Relaxed structures: MnFeB2

The outermost plane of Fe on both faces of a (100) film of MnFeB2 was replaced by V, Ru or Os. The film has 20 atoms in its cell. They relaxed, at the in-plane lattice that an earlier step gave it.

A (100) film of MnFeB2, about 7 Å thick (on the ordered crystal's own axes), spin-polarized, relaxed in PBEsol:
20
Lattice="5.3132 0 0 0 4.0285 0 0 0 18.9092" pbc="T T F"
Mn 0.41 0.446 6.498
B 3.687 3.603 6.546
B 1.21 2.464 6.561
Fe 3.053 1.558 6.66
Mn 4.941 2.51 7.888
B 4.176 0.485 7.972
B 1.532 1.512 7.997
Fe 2.255 3.533 8.031
Mn 0.348 0.507 9.455
Fe 3.072 1.525 9.455
B 1.114 2.489 9.455
B 3.818 3.54 9.455
B 4.176 0.485 10.938
B 1.532 1.512 10.912
Fe 2.255 3.533 10.878
Mn 4.941 2.51 11.022
Fe 3.053 1.558 12.249
B 1.21 2.464 12.348
Mn 0.41 0.446 12.411
B 3.687 3.603 12.363

A (100) film of MnFeB2, about 7 Å thick (on the ordered crystal's own axes), with V for the outermost Fe, spin-polarized, relaxed in PBEsol:
20
Lattice="5.3132 0 0 0 4.0285 0 0 0 18.9133" pbc="T T F"
V 3.055 1.576 6.428
Mn 0.421 0.432 6.516
B 1.088 2.444 6.553
B 3.812 3.596 6.56
B 4.168 0.493 7.974
B 1.528 1.531 7.979
Mn 4.919 2.503 7.974
Fe 2.262 3.538 7.984
Mn 0.384 0.499 9.457
Fe 3.048 1.514 9.457
B 1.16 2.491 9.457
B 3.782 3.555 9.457
B 4.168 0.493 10.939
B 1.528 1.531 10.935
Mn 4.919 2.503 10.94
Fe 2.262 3.538 10.929
Mn 0.421 0.432 12.397
B 1.088 2.444 12.36
B 3.812 3.596 12.353
V 3.055 1.576 12.485

A (100) film of MnFeB2, about 7 Å thick (on the ordered crystal's own axes), with Ru for the outermost Fe, spin-polarized, relaxed in PBEsol:
20
Lattice="5.3132 0 0 0 4.0285 0 0 0 18.9133" pbc="T T F"
Mn 0.407 0.447 6.476
Ru 3.046 1.568 6.475
B 1.158 2.491 6.537
B 3.735 3.573 6.495
B 4.172 0.48 7.948
Mn 4.96 2.514 7.917
B 1.529 1.512 7.978
Fe 2.247 3.53 8.054
Mn 0.356 0.498 9.457
Fe 3.073 1.525 9.457
B 1.125 2.476 9.457
B 3.818 3.555 9.457
B 1.529 1.512 10.935
Fe 2.247 3.53 10.859
B 4.172 0.48 10.965
Mn 4.96 2.514 10.997
Mn 0.407 0.447 12.437
Ru 3.046 1.568 12.439
B 1.158 2.491 12.376
B 3.735 3.573 12.419

A (100) film of MnFeB2, about 7 Å thick (on the ordered crystal's own axes), with Os for the outermost Fe, spin-polarized, relaxed in PBEsol:
20
Lattice="5.3132 0 0 0 4.0285 0 0 0 18.9133" pbc="T T F"
B 3.731 3.569 6.45
Mn 0.412 0.461 6.457
Os 3.047 1.559 6.503
B 1.162 2.495 6.524
B 4.183 0.462 7.947
Mn 4.962 2.516 7.897
B 1.521 1.517 7.986
Fe 2.24 3.534 8.067
Mn 0.349 0.501 9.457
Fe 3.081 1.527 9.457
B 1.113 2.482 9.457
B 3.82 3.551 9.457
Fe 2.24 3.534 10.846
B 1.521 1.517 10.927
B 4.183 0.462 10.966
Mn 4.962 2.516 11.016
Os 3.047 1.559 12.41
B 1.162 2.495 12.389
Mn 0.412 0.461 12.457
B 3.731 3.569 12.463
